Relaxed structures: GaAl3N3P

One point defect at a time was put into GaAl3N3P: N vacancy (site 6 of 6); Ga vacancy (next to 4 N); O interstitial. The perfect cell has 32 atoms. Its lattice was held, and the atoms relaxed.

GaAl3N3P (Cm), relaxed in r2SCAN:
{"group": "Cm", "cell": {"a": 22.12, "b": 3.308, "c": 5.716, "beta": 104.32}, "sites": [["Al", "2a", 0.0183, 0, 0.3492], ["Al", "2a", 0.1219, 0, 0.7977], ["Al", "2a", 0.128, 0.5, 0.2911], ["Al", "2a", 0.2341, 0, 0.5979], ["Al", "2a", 0.2421, 0.5, 0.0393], ["Al", "2a", 0.3616, 0, 0.9887], ["Ga", "2a", 0.0037, 0.5, 0.8508], ["Ga", "2a", 0.3861, 0.5, 0.5814], ["N", "2a", 0.0338, 0, 0.7047], ["N", "2a", 0.0405, 0.5, 0.2107], ["N", "2a", 0.1468, 0, 0.4886], ["N", "2a", 0.1524, 0.5, 0.9787], ["N", "2a", 0.2704, 0, 0.9288], ["N", "2a", 0.4112, 0, 0.7604], ["P", "2a", 0.2788, 0.5, 0.4448], ["P", "2a", 0.4102, 0.5, 0.2273]]}

GaAl3N3P (Cm), relaxed in PBEsol:
{"group": "Cm", "cell": {"a": 22.121, "b": 3.309, "c": 5.71, "beta": 104.24}, "sites": [["Al", "2a", 0.0186, 0, 0.3498], ["Al", "2a", 0.1218, 0, 0.7986], ["Al", "2a", 0.1282, 0.5, 0.2913], ["Al", "2a", 0.2337, 0, 0.5974], ["Al", "2a", 0.2421, 0.5, 0.0392], ["Al", "2a", 0.361, 0, 0.9866], ["Ga", "2a", 0.0037, 0.5, 0.8519], ["Ga", "2a", 0.3867, 0.5, 0.5816], ["N", "2a", 0.0334, 0, 0.7056], ["N", "2a", 0.0404, 0.5, 0.2105], ["N", "2a", 0.1462, 0, 0.4882], ["N", "2a", 0.1524, 0.5, 0.9789], ["N", "2a", 0.2702, 0, 0.9292], ["N", "2a", 0.4115, 0, 0.7601], ["P", "2a", 0.2793, 0.5, 0.4456], ["P", "2a", 0.4102, 0.5, 0.2253]]}

GaAl3N3P (Cm), relaxed in r2SCAN+D4:
{"group": "Cm", "cell": {"a": 22.051, "b": 3.299, "c": 5.698, "beta": 104.3}, "sites": [["Al", "2a", 0.1385, 0.5, 0.0117], ["Al", "2a", 0.2579, 0, 0.9607], ["Al", "2a", 0.266, 0.5, 0.4022], ["Al", "2a", 0.372, 0, 0.7088], ["Al", "2a", 0.3781, 0.5, 0.2021], ["Al", "2a", 0.4815, 0.5, 0.6506], ["Ga", "2a", 0.1138, 0, 0.4186], ["Ga", "2a", 0.4963, 0, 0.149], ["N", "2a", 0.0887, 0.5, 0.2397], ["N", "2a", 0.2296, 0.5, 0.0711], ["N", "2a", 0.3476, 0, 0.0213], ["N", "2a", 0.3533, 0.5, 0.5115], ["N", "2a", 0.4595, 0, 0.7893], ["N", "2a", 0.4663, 0.5, 0.2952], ["P", "2a", 0.0897, 0, 0.7731], ["P", "2a", 0.2211, 0, 0.5551]]}

A neutral N vacancy (site 6 of 6) in GaAl3N3P (Cm), 32-atom cell, relaxed in r2SCAN:
31
Lattice="-1.4583 -3.3083 5.5269 1.4583 -3.3083 -5.5269 11.0598 -1.6541 0.0892" pbc="T T T"
P 10.184 -4.973 -4.189
Al 1.34 -3.308 -3.593
P 6.907 -4.888 -3.009
Ga 9.107 -4.955 -2.247
Al 5.481 -3.306 -2.185
N 1.214 -3.309 -1.622
N 9.441 -6.619 -1.257
N 9.46 -3.307 -1.253
Al 3.009 -3.309 -1.02
Ga 0.301 -4.973 -0.829
Ga 0.309 -1.643 -0.826
N 6.105 -6.616 -0.355
N 6.1 -3.309 -0.344
N 3.425 -4.968 -0.102
N 3.426 -1.649 -0.103
Al 8.025 -6.612 0.011
Al 8.011 -3.313 -0.018
Al 5.322 -4.958 0.253
Al 5.324 -1.658 0.255
N 0.622 -4.975 1.194
N 0.626 -1.64 1.196
P 8.757 -4.952 1.337
Al 2.47 -4.933 1.592
Al 2.473 -1.684 1.594
Al -0.076 -3.307 1.954
P 5.455 -5.037 2.515
N 2.552 -3.31 2.718
Ga 7.656 -4.97 3.269
Al 4.334 -3.311 3.333
N -0.264 -3.307 3.91
Al 1.555 -3.308 4.435

A neutral N vacancy (site 6 of 6) in GaAl3N3P (Cm), 32-atom cell, relaxed in PBEsol:
31
Lattice="-1.454 -3.3094 5.5222 1.454 -3.3094 -5.5222 11.06 -1.6547 0.0979" pbc="T T T"
P 10.178 -4.978 -4.192
Al 1.332 -3.31 -3.587
P 6.917 -4.884 -2.997
Ga 9.12 -4.959 -2.235
Al 5.467 -3.306 -2.189
N 1.2 -3.31 -1.615
N 9.449 -6.622 -1.249
N 9.469 -3.307 -1.249
Al 2.999 -3.31 -1.017
Ga 0.3 -4.976 -0.819
Ga 0.308 -1.642 -0.816
N 6.1 -6.618 -0.349
N 6.089 -3.31 -0.347
N 3.424 -4.97 -0.098
N 3.426 -1.65 -0.098
Al 8.016 -6.613 0.007
Al 7.999 -3.316 -0.032
Al 5.322 -4.96 0.255
Al 5.326 -1.659 0.258
N 0.622 -4.979 1.195
N 0.627 -1.637 1.197
P 8.768 -4.951 1.329
Al 2.474 -4.94 1.605
Al 2.479 -1.678 1.607
Al -0.065 -3.308 1.958
P 5.472 -5.044 2.521
N 2.544 -3.311 2.72
Ga 7.675 -4.97 3.272
Al 4.335 -3.313 3.329
N -0.268 -3.308 3.914
Al 1.557 -3.31 4.439

A neutral N vacancy (site 6 of 6) in GaAl3N3P (Cm), 32-atom cell, relaxed in r2SCAN+D4:
31
Lattice="-1.4527 -3.2989 5.5093 1.4527 -3.2989 -5.5093 11.0251 -1.6495 0.091" pbc="T T T"
P 10.151 -4.957 -4.174
Al 1.334 -3.299 -3.581
P 6.884 -4.87 -2.999
Ga 9.078 -4.941 -2.235
Al 5.455 -3.297 -2.174
N 1.207 -3.299 -1.616
N 9.411 -6.6 -1.251
N 9.432 -3.297 -1.245
Al 2.999 -3.3 -1.018
Ga 0.3 -4.959 -0.825
Ga 0.309 -1.638 -0.822
N 6.085 -6.597 -0.353
N 6.082 -3.3 -0.34
N 3.415 -4.955 -0.105
N 3.416 -1.643 -0.105
Al 7.997 -6.593 0.012
Al 7.985 -3.304 -0.016
Al 5.305 -4.944 0.252
Al 5.308 -1.653 0.254
N 0.62 -4.963 1.19
N 0.625 -1.634 1.193
P 8.734 -4.939 1.335
Al 2.465 -4.926 1.586
Al 2.469 -1.672 1.588
Al -0.069 -3.298 1.95
P 5.438 -5.026 2.508
N 2.541 -3.301 2.706
Ga 7.634 -4.957 3.262
Al 4.32 -3.301 3.32
N -0.264 -3.297 3.899
Al 1.551 -3.299 4.421

A neutral Ga vacancy (next to 4 N) in GaAl3N3P (Cm), 32-atom cell, spin-polarized, relaxed in r2SCAN:
31
Lattice="-1.4583 -3.3083 5.5269 1.4583 -3.3083 -5.5269 11.0598 -1.6541 0.0892" pbc="T T T"
P 10.175 -4.955 -4.142
Al 1.35 -3.31 -3.651
P 7.018 -4.977 -3.047
N 4.056 -3.283 -2.814
Al 5.785 -3.289 -2.188
Ga 9.217 -4.907 -2.133
N 1.275 -3.552 -1.767
N 9.431 -6.616 -1.212
N 9.226 -3.313 -1.188
Al 3.006 -3.329 -1.132
Ga 0.293 -4.956 -0.829
N 6.068 -6.623 -0.358
N 6.023 -3.301 -0.35
N 3.415 -4.97 -0.088
N 3.352 -1.649 -0.119
Al 7.978 -6.623 -0.02
Al 7.906 -3.305 0.033
Al 5.266 -4.965 0.248
Al 5.232 -1.651 0.238
N 0.593 -4.964 1.154
P 8.72 -4.973 1.377
N 0.611 -1.652 1.393
Al 2.416 -4.966 1.617
Al 2.435 -1.652 1.649
Al -0.105 -3.306 1.869
P 5.605 -4.942 2.487
N 2.577 -3.336 2.715
Al 4.3 -3.324 3.338
Ga 7.779 -5.023 3.397
N -0.196 -3.058 3.754
Al 1.53 -3.29 4.395

A neutral Ga vacancy (next to 4 N) in GaAl3N3P (Cm), 32-atom cell, spin-polarized, relaxed in PBEsol:
31
Lattice="-1.454 -3.3094 5.5222 1.454 -3.3094 -5.5222 11.06 -1.6547 0.0979" pbc="T T T"
P 10.199 -4.943 -4.156
Al 1.394 -3.318 -3.627
P 7.054 -4.981 -3.018
N 4.037 -3.284 -2.817
Al 5.77 -3.291 -2.194
Ga 9.274 -4.913 -2.107
N 1.246 -3.506 -1.749
N 9.455 -6.619 -1.194
N 9.223 -3.317 -1.157
Al 2.976 -3.317 -1.122
Ga 0.345 -4.956 -0.824
N 6.047 -6.624 -0.356
N 5.993 -3.305 -0.343
Al 7.941 -6.624 -0.073
N 3.397 -4.973 -0.086
N 3.361 -1.649 -0.109
Al 7.851 -3.306 0.016
Al 5.243 -4.971 0.261
Al 5.22 -1.649 0.253
N 0.59 -4.962 1.154
N 0.604 -1.649 1.347
P 8.752 -4.986 1.357
Al 2.412 -4.967 1.615
Al 2.411 -1.651 1.63
Al -0.054 -3.293 1.896
P 5.646 -4.945 2.51
N 2.554 -3.336 2.706
Al 4.283 -3.326 3.325
Ga 7.86 -5.026 3.425
N -0.233 -3.111 3.773
Al 1.495 -3.306 4.401

A neutral Ga vacancy (next to 4 N) in GaAl3N3P (Cm), 32-atom cell, spin-polarized, relaxed in r2SCAN+D4:
31
Lattice="-1.4527 -3.2989 5.5093 1.4527 -3.2989 -5.5093 11.0251 -1.6495 0.091" pbc="T T T"
P 10.141 -4.939 -4.131
Al 1.344 -3.299 -3.641
P 7.002 -4.964 -3.032
N 4.041 -3.274 -2.806
Al 5.767 -3.28 -2.182
Ga 9.199 -4.893 -2.122
N 1.265 -3.536 -1.76
N 9.403 -6.598 -1.206
N 9.21 -3.304 -1.176
Al 2.993 -3.318 -1.127
Ga 0.292 -4.942 -0.824
N 6.045 -6.604 -0.354
N 6.004 -3.292 -0.347
N 3.402 -4.955 -0.088
N 3.341 -1.645 -0.117
Al 7.948 -6.604 -0.023
Al 7.881 -3.296 0.033
Al 5.216 -1.647 0.24
Al 5.249 -4.951 0.25
N 0.59 -4.95 1.151
P 8.692 -4.961 1.371
N 0.606 -1.647 1.378
Al 2.409 -4.951 1.613
Al 2.425 -1.648 1.642
Al -0.105 -3.297 1.862
P 5.594 -4.927 2.483
N 2.566 -3.325 2.705
Al 4.285 -3.314 3.329
Ga 7.768 -5.009 3.391
N -0.202 -3.056 3.744
Al 1.522 -3.282 4.383

A neutral O interstitial in GaAl3N3P (Cm), 32-atom cell, relaxed in r2SCAN:
33
Lattice="-1.4583 -3.3083 5.5269 1.4583 -3.3083 -5.5269 11.0598 -1.6541 0.0892" pbc="T T T"
P 10.029 -4.958 -4.452
Al 1.235 -3.308 -3.655
P 6.659 -4.962 -3.017
N 3.894 -3.261 -2.799
Ga 9.538 -4.959 -2.296
Al 5.629 -3.195 -2.19
O 7.702 -4.965 -1.714
N 1.14 -3.304 -1.659
N 9.602 -6.647 -1.344
N 9.604 -3.278 -1.332
Al 2.942 -3.296 -1.088
Ga 0.346 -5 -0.82
Ga 0.349 -1.619 -0.802
N 5.986 -6.614 -0.39
N 6.001 -3.31 -0.381
Al 7.996 -6.485 -0.284
Al 7.998 -3.436 -0.27
N 3.343 -4.957 -0.073
N 3.39 -1.658 -0.021
Al 5.242 -4.958 0.25
Al 5.345 -1.656 0.255
N 0.515 -4.98 1.15
P 8.764 -4.964 1.213
N 0.552 -1.638 1.182
Al 2.304 -4.975 1.614
Al 2.353 -1.641 1.671
Al -0.121 -3.311 1.926
P 5.59 -4.963 2.523
N 2.423 -3.354 2.708
Ga 7.837 -4.965 3.211
Al 4.163 -3.423 3.323
N -0.251 -3.315 3.894
Al 1.523 -3.32 4.46

A neutral O interstitial in GaAl3N3P (Cm), 32-atom cell, relaxed in PBEsol:
33
Lattice="-1.454 -3.3094 5.5222 1.454 -3.3094 -5.5222 11.06 -1.6547 0.0979" pbc="T T T"
P 10.033 -4.961 -4.464
Al 1.238 -3.31 -3.641
P 6.644 -4.963 -3.015
N 3.877 -3.261 -2.793
Ga 9.546 -4.961 -2.303
Al 5.62 -3.182 -2.186
O 7.696 -4.965 -1.708
N 1.132 -3.305 -1.646
N 9.606 -6.644 -1.343
N 9.609 -3.285 -1.329
Al 2.941 -3.295 -1.074
Ga 0.344 -4.997 -0.81
Ga 0.348 -1.624 -0.789
N 5.985 -6.613 -0.383
N 5.999 -3.314 -0.373
Al 7.982 -6.487 -0.305
Al 7.985 -3.44 -0.291
N 3.343 -4.958 -0.063
N 3.393 -1.658 -0.012
Al 5.245 -4.96 0.257
Al 5.351 -1.656 0.254
N 0.51 -4.981 1.154
P 8.772 -4.967 1.203
N 0.553 -1.64 1.187
Al 2.304 -4.977 1.618
Al 2.362 -1.641 1.681
Al -0.11 -3.312 1.937
P 5.619 -4.964 2.533
N 2.408 -3.356 2.709
Ga 7.866 -4.967 3.216
Al 4.157 -3.437 3.321
N -0.257 -3.316 3.903
Al 1.525 -3.323 4.47

A neutral O interstitial in GaAl3N3P (Cm), 32-atom cell, relaxed in r2SCAN+D4:
33
Lattice="-1.4527 -3.2989 5.5093 1.4527 -3.2989 -5.5093 11.0251 -1.6495 0.091" pbc="T T T"
P 9.994 -4.944 -4.439
Al 1.229 -3.298 -3.642
P 6.639 -4.949 -3.01
N 3.879 -3.252 -2.789
Ga 9.512 -4.945 -2.287
Al 5.611 -3.185 -2.183
O 7.676 -4.951 -1.706
N 1.134 -3.294 -1.652
N 9.573 -6.628 -1.339
N 9.574 -3.269 -1.326
Al 2.933 -3.286 -1.082
Ga 0.346 -4.985 -0.815
Ga 0.348 -1.615 -0.796
N 5.967 -6.595 -0.388
N 5.981 -3.302 -0.379
Al 7.969 -6.465 -0.284
Al 7.971 -3.427 -0.27
N 3.331 -4.942 -0.071
N 3.379 -1.653 -0.02
Al 5.226 -4.944 0.25
Al 5.33 -1.652 0.253
N 0.512 -4.966 1.148
P 8.739 -4.95 1.209
N 0.55 -1.634 1.18
Al 2.296 -4.961 1.61
Al 2.347 -1.636 1.668
Al -0.119 -3.302 1.922
P 5.578 -4.949 2.516
N 2.414 -3.345 2.7
Ga 7.816 -4.951 3.202
Al 4.15 -3.415 3.311
N -0.25 -3.306 3.884
Al 1.52 -3.311 4.449
